Relaxed structures: Ti5Te2Se2

Biaxial strain was applied to Ti5Te2Se2 in the (100) plane. Positive strain is tensile. Indices refer to the conventional cell of the ordered crystal (C2/m). The atoms and the rest of the lattice relaxed, so that the only stress is the imposed one.

Ti5Te2Se2 (C2/m), -1.2% biaxial strain in the (100) plane, relaxed in PBEsol:
{"group": "C2/m", "cell": {"a": 13.783, "b": 3.497, "c": 9.434, "beta": 132.48}, "sites": [["Se", "4i", 0.2423, 0.5, 0.8003], ["Te", "4i", 0.0517, 0, 0.3541], ["Ti", "2a", 0, 0, 0], ["Ti", "4i", 0.132, 0.5, 0.9342], ["Ti", "4i", 0.1859, 0.5, 0.3125]]}

Ti5Te2Se2 (C2/m), -2.4% biaxial strain in the (100) plane, relaxed in PBEsol:
{"group": "C2/m", "cell": {"a": 13.795, "b": 3.454, "c": 9.319, "beta": 131.92}, "sites": [["Se", "4i", 0.2437, 0.5, 0.8013], ["Te", "4i", 0.0515, 0, 0.3579], ["Ti", "2a", 0, 0, 0], ["Ti", "4i", 0.1306, 0.5, 0.9311], ["Ti", "4i", 0.186, 0.5, 0.3153]]}

Ti5Te2Se2 (C2/m), -3.6% biaxial strain in the (100) plane, relaxed in PBEsol:
{"group": "C2/m", "cell": {"a": 13.812, "b": 3.412, "c": 9.205, "beta": 131.34}, "sites": [["Se", "4i", 0.2451, 0.5, 0.8029], ["Te", "4i", 0.0519, 0, 0.362], ["Ti", "2a", 0, 0, 0], ["Ti", "4i", 0.1285, 0.5, 0.9273], ["Ti", "4i", 0.1863, 0.5, 0.3177]]}

Ti5Te2Se2 (C2/m), -3.6% biaxial strain in the (100) plane, other dimensions held, relaxed in PBEsol:
{"group": "C2/m", "cell": {"a": 13.548, "b": 3.412, "c": 9.204, "beta": 131.97}, "sites": [["Se", "4i", 0.2407, 0.5, 0.7965], ["Te", "4i", 0.0495, 0, 0.3597], ["Ti", "2a", 0, 0, 0], ["Ti", "4i", 0.1316, 0.5, 0.9329], ["Ti", "4i", 0.1861, 0.5, 0.3172]]}
